Relaxed structures: NbWSi4

The outermost plane of Si on both faces of a (010) film of NbWSi4 was replaced by Al, Ge or As. The film has 18 atoms in its cell. They relaxed, at the in-plane lattice that an earlier step gave it.

A (010) film of NbWSi4, about 12 Å thick ({001} on the underlying tetragonal axes), relaxed in PBE (GPAW):
18
Lattice="4.6026 0 0 0 4.603 0 0 0 23.7242" pbc="T T F"
Si 2.301 2.301 6.646
Si 0 0 6.656
Nb 0 2.301 7.737
W 2.301 0 7.956
Si 0 0 9.208
Si 2.301 2.301 9.204
Si 2.301 0 10.524
Si 0 2.301 10.52
Nb 0 0 11.862
W 2.301 2.301 11.862
Si 2.301 0 13.2
Si 0 2.301 13.204
Si 0 0 14.516
Si 2.301 2.301 14.521
W 2.301 0 15.768
Nb 0 2.301 15.987
Si 0 0 17.069
Si 2.301 2.301 17.078

A (010) film of NbWSi4, about 12 Å thick ({001} on the underlying tetragonal axes), with Al for the outermost Si, relaxed in PBE (GPAW):
18
Lattice="4.6026 0 0 0 4.603 0 0 0 23.415" pbc="T T F"
Al 0 0 6.324
Al 2.301 2.301 6.321
Nb 0 2.301 7.698
W 2.301 0 7.759
Si 0 0 8.998
Si 2.301 2.301 8.996
Si 2.301 0 10.359
Si 0 2.301 10.361
Nb 0 0 11.708
W 2.301 2.301 11.708
Si 2.301 0 13.056
Si 0 2.301 13.054
Si 0 0 14.417
Si 2.301 2.301 14.419
W 2.301 0 15.656
Nb 0 2.301 15.717
Al 0 0 17.091
Al 2.301 2.301 17.094

A (010) film of NbWSi4, about 12 Å thick ({001} on the underlying tetragonal axes), with Ge for the outermost Si, relaxed in PBE (GPAW):
18
Lattice="4.6026 0 0 0 4.603 0 0 0 23.415" pbc="T T F"
Ge 2.301 2.301 6.168
Ge 0 0 6.377
Nb 0 2.301 7.628
W 2.301 0 7.804
Si 0 0 9.035
Si 2.301 2.301 8.987
Si 2.301 0 10.367
Si 0 2.301 10.36
Nb 0 0 11.708
W 2.301 2.301 11.708
Si 2.301 0 13.048
Si 0 2.301 13.055
Si 0 0 14.38
Si 2.301 2.301 14.428
W 2.301 0 15.611
Nb 0 2.301 15.787
Ge 0 0 17.038
Ge 2.301 2.301 17.247

A (010) film of NbWSi4, about 12 Å thick ({001} on the underlying tetragonal axes), with As for the outermost Si, relaxed in PBE (GPAW):
18
Lattice="4.6026 0 0 0 4.603 0 0 0 23.415" pbc="T T F"
As 0 0 6.248
As 2.301 2.301 6.244
Nb 0 2.301 7.561
W 2.301 0 7.792
Si 0 0 9.045
Si 2.301 2.301 9.039
Si 2.301 0 10.361
Si 0 2.301 10.374
Nb 0 0 11.708
W 2.301 2.301 11.708
Si 0 2.301 13.041
Si 2.301 0 13.054
Si 0 0 14.37
Si 2.301 2.301 14.376
W 2.301 0 15.623
Nb 0 2.301 15.854
As 0 0 17.167
As 2.301 2.301 17.171
